Relaxed structures: Sr2NbSnO6

In Sr2NbSnO6 at 12 GPa, every Sr atom was replaced by Ba or Pb. Each began in the structure of Sr2NbSnO6, and the atoms and the lattice relaxed at 12 GPa within its symmetry.

Ba2NbSnO6 (P4/mmm), at 12 GPa, relaxed in PBEsol (VASP):
{"group": "P4/mmm", "cell": {"a": 5.708, "c": 4.022}, "sites": [["Ba", "2f", 0, 0.5, 0], ["Nb", "1d", 0.5, 0.5, 0.5], ["O", "1a", 0, 0, 0], ["O", "1c", 0.5, 0.5, 0], ["O", "4k", 0.2513, 0.2513, 0.5], ["Sn", "1b", 0, 0, 0.5]]}

Pb2NbSnO6 (P4/mmm), at 12 GPa, relaxed in PBEsol (VASP):
{"group": "P4/mmm", "cell": {"a": 5.638, "c": 3.982}, "sites": [["Nb", "1d", 0.5, 0.5, 0.5], ["O", "1a", 0, 0, 0], ["O", "1c", 0.5, 0.5, 0], ["O", "4k", 0.2531, 0.2531, 0.5], ["Pb", "2f", 0, 0.5, 0], ["Sn", "1b", 0, 0, 0.5]]}
